Relaxed structures: TiCu2In

One point defect at a time was put into TiCu2In: Cu vacancy; In vacancy; Ti-on-In antisite. The perfect cell has 32 atoms. Its lattice was held, and the atoms relaxed.

TiCu2In (Fm-3m), relaxed in r2SCAN (VASP):
{"group": "Fm-3m", "cell": {"a": 6.205}, "sites": [["Cu", "8c", 0.25, 0.25, 0.25], ["In", "4b", 0, 0, 0.5], ["Ti", "4a", 0, 0, 0]]}

A neutral Cu vacancy in TiCu2In (Fm-3m), 32-atom cell, relaxed in r2SCAN (VASP):
{"group": "F-43m", "cell": {"a": 12.409}, "sites": [["Cu", "4b", 0, 0, 0.5], ["Cu", "4c", 0.25, 0.25, 0.25], ["Cu", "4d", 0.25, 0.25, 0.75], ["Cu", "24f", 0, 0, 0.2507], ["Cu", "24g", 0.0004, 0.25, 0.75], ["In", "16e", 0.1215, 0.1215, 0.8785], ["In", "16e", 0.1254, 0.1254, 0.3746], ["Ti", "16e", 0.1222, 0.1222, 0.1222], ["Ti", "16e", 0.1262, 0.1262, 0.6262]]}

A neutral Cu vacancy in TiCu2In (Fm-3m), 32-atom cell, relaxed in PBEsol (VASP):
{"group": "F-43m", "cell": {"a": 12.331}, "sites": [["Cu", "4b", 0, 0, 0.5], ["Cu", "4c", 0.25, 0.25, 0.25], ["Cu", "4d", 0.25, 0.25, 0.75], ["Cu", "24f", 0, 0, 0.2514], ["Cu", "24g", 0.0008, 0.25, 0.75], ["In", "16e", 0.121, 0.121, 0.879], ["In", "16e", 0.1255, 0.1255, 0.3745], ["Ti", "16e", 0.1223, 0.1223, 0.1223], ["Ti", "16e", 0.1263, 0.1263, 0.6263]]}

A neutral In vacancy in TiCu2In (Fm-3m), 32-atom cell, relaxed in r2SCAN (VASP):
{"group": "Fm-3m", "cell": {"a": 12.409}, "sites": [["Cu", "32f", 0.1082, 0.1082, 0.3918], ["Cu", "32f", 0.1255, 0.1255, 0.1255], ["In", "4a", 0, 0, 0], ["In", "24d", 0, 0.25, 0.25], ["Ti", "8c", 0.25, 0.25, 0.25], ["Ti", "24e", 0, 0, 0.2464]]}

A neutral In vacancy in TiCu2In (Fm-3m), 32-atom cell, relaxed in PBEsol (VASP):
{"group": "Fm-3m", "cell": {"a": 12.331}, "sites": [["Cu", "32f", 0.1079, 0.1079, 0.3921], ["Cu", "32f", 0.1258, 0.1258, 0.1258], ["In", "4a", 0, 0, 0], ["In", "24d", 0, 0.25, 0.25], ["Ti", "8c", 0.25, 0.25, 0.25], ["Ti", "24e", 0, 0, 0.2457]]}

A neutral Ti-on-In antisite in TiCu2In (Fm-3m), 32-atom cell, relaxed in r2SCAN (VASP):
{"group": "Fm-3m", "cell": {"a": 12.409}, "sites": [["Cu", "32f", 0.1221, 0.1221, 0.3779], ["Cu", "32f", 0.126, 0.126, 0.126], ["In", "4a", 0, 0, 0], ["In", "24d", 0, 0.25, 0.25], ["Ti", "4b", 0, 0, 0.5], ["Ti", "8c", 0.25, 0.25, 0.25], ["Ti", "24e", 0, 0, 0.2525]]}

A neutral Ti-on-In antisite in TiCu2In (Fm-3m), 32-atom cell, relaxed in PBEsol (VASP):
{"group": "Fm-3m", "cell": {"a": 12.331}, "sites": [["Cu", "32f", 0.1221, 0.1221, 0.3779], ["Cu", "32f", 0.1259, 0.1259, 0.1259], ["In", "4a", 0, 0, 0], ["In", "24d", 0, 0.25, 0.25], ["Ti", "4b", 0, 0, 0.5], ["Ti", "8c", 0.25, 0.25, 0.25], ["Ti", "24e", 0, 0, 0.2527]]}
